Crystal record: Mn3Ru3Pt2Ni2 (P4mm)

This crystal was modelled from Mn3Fe3Pt2Ni2 (P4mm; itself made from Fe3Ni2 by substitution) by replacing Fe by Ru.

Method
Structure relaxed by PBEsol in a DFT program. Relaxed separately: the machine-learned potential PET-OMat-S.

Computing times, on virtual CPUs of a shared AMD EPYC server
Method | k-points | One run
PBEsol | 12×12×2 | 2.5 min on 1 CPU
PET-OMat-S | n/a | under 1 s on 1 CPU
PBEsol+DMFT (w2dynamics) | 14×14×2 | not given
One run is the wall time to compute the 10-atom cell from scratch, at fixed geometry with those k-points, plus any analysis of its bands, orbitals and charges, which differs between methods. DMFT's k-points and times are for primitive cells, which can have fewer atoms, and one run covers its bands and all the iterations of its loop.

The formation energy's elemental references include antiferromagnetic fcc Mn. The density of states is a broadened average over interpolated bands, and can be 20% or more from the value at the Fermi level itself. Bulk Mn3Ru3Pt2Ni2 was computed with parallel spins. At its relaxed geometry under PBEsol, the lower of two antiparallel starts ends about 185 meV per magnetic atom lower, so the moment, gap and stability given are not the ground state's.

Structure
The crystal is tetragonal (P4mm). Its primitive cell in POSCAR format:
Mn3Ru3Pt2Ni2
1.0
2.6762 0 0
0 2.6762 0
0 0 17.9321
Mn Ru Ni Pt
3 3 2 2
Direct
0 0 0.105
0 0 0.3151
0 0 0.4965
0 0 0.9038
0 0 0.6824
0.5 0.5 0.0039
0.5 0.5 0.4063
0.5 0.5 0.5875
0.5 0.5 0.2083
0.5 0.5 0.7911

Stability
At 0 K, PET-OMat-S finds no imaginary vibration at the zone centre. In PBEsol it is unstable against its elements.

Properties
Property | PBEsol | PET-OMat-S
Formation energy (eV/atom) | 0.039 | −0.026
Spin moment per atom (μB) | 0.99 | n/a
Volume per atom (Å³) | 12.84 | 13.57
Bulk modulus (GPa) | n/a | 190
Density of states at E_F (states/eV per atom) | 1.16 | n/a

It has no band gap in PBEsol, and the states at the Fermi level are mainly Mn d and Ru d. r2SCAN in a DFT program has no result, as it relaxes the parent to another structure. The hybrid HSE06 in a DFT program has no result, as its electronic state failed the program's own checks. Dynamical mean-field theory (PBEsol+DMFT in w2dynamics; U = 6 eV and J = 0.76 eV on Mn d; U = 8.5 eV and J = 0.93 eV on Ni d; U = 4.7 eV and J = 0.62 eV on Ru d) describes the paramagnet at 600 K. Such results depend on U and J. The paramagnet is a bad metal, in which d electrons of Mn scatter too strongly to form quasiparticles, so it has no mass enhancement. It has unscreened d moments of up to 3.5 μB.